Crystal record: Sc2MnAlO6 (R3)

This crystal was modelled from Sc2VAlO6 (R3) by replacing V by Mn.

Method
r2SCAN: meta-GGA DFT (VASP), gave the structure
PBEsol: plane-wave DFT (VASP), relaxed for itself
SevenNet-l3i5: machine-learned potential, relaxed for itself

Computing times, on virtual CPUs of a shared Intel Xeon server
Method | k-points | One run
r2SCAN (VASP) | 8×8×8 | not given
r2SCAN (GPAW) | 8×8×8 | 10 min on 8 CPUs
PBEsol (VASP) | 8×8×8 | not given
mBEEF (VASP) | 8×8×8 | not given
HSE06 (VASP) | 4×4×4 | not given
SevenNet-l3i5 | n/a | 1.1 s on 1 CPU
PBEsol+DMFT (w2dynamics) | 8×8×8 | not given
One run is the wall time to compute the 10-atom cell from scratch, at fixed geometry with those k-points, plus any analysis of its bands, orbitals and charges, which differs between methods. DMFT's k-points and times are for primitive cells, which can have fewer atoms, and one run covers its bands and all the iterations of its loop.

A machine-learned potential finds that this structure, once disturbed, distorts and gains at least 21 meV per atom. The formation energy's elemental references include antiferromagnetic fcc Mn. The density of states is a broadened average over interpolated bands, and can be 20% or more from the value at the Fermi level itself. The spins were started parallel, and another order may lie lower.

Structure
The crystal is trigonal (R3). Its primitive cell in POSCAR format:
Sc2MnAlO6
1.0
2.5714 1.4846 4.5232
-2.5714 1.4846 4.5232
0 -2.9691 4.5232
O Al Sc Mn
6 1 2 1
Direct
0.0625 0.4294 0.6732
0.4294 0.6732 0.0625
0.6732 0.0625 0.4294
0.9139 0.5787 0.1598
0.5787 0.1598 0.9139
0.1598 0.9139 0.5787
0.7888 0.7888 0.7888
0.0013 0.0013 0.0013
0.5 0.5 0.5
0.2879 0.2879 0.2879

Properties
Property | Method and value
Formation energy (eV/atom) | r2SCAN gives −3.226, PBEsol gives −2.960
Spin moment per atom (μB) | r2SCAN gives 0.40, PBEsol gives 0.40
Volume per atom (Å³) | r2SCAN gives 10.36, PBEsol gives 10.24, SevenNet-l3i5 gives 10.68
Density of states at E_F (states/eV per atom) | r2SCAN gives 0.41, PBEsol gives 0.40

It has no band gap in r2SCAN, and the states at the Fermi level are mainly Mn d and O p. Dynamical mean-field theory (PBEsol+DMFT in w2dynamics; U = 6.8 eV and J = 0.76 eV on Mn d; a static U of 8 eV on O p) describes the paramagnet at 600 K. Such results depend on U and J, and a gap is typically 0.6 eV off. The paramagnet is an insulator, whose states are 58% Mn d just below the gap and 70% just above. It has a gap of about 0.9 eV and unscreened d moments of up to 3.9 μB.

Stability
At 0 K, SevenNet-l3i5 finds it unstable, with imaginary vibration at the zone centre (down to 166i cm⁻¹).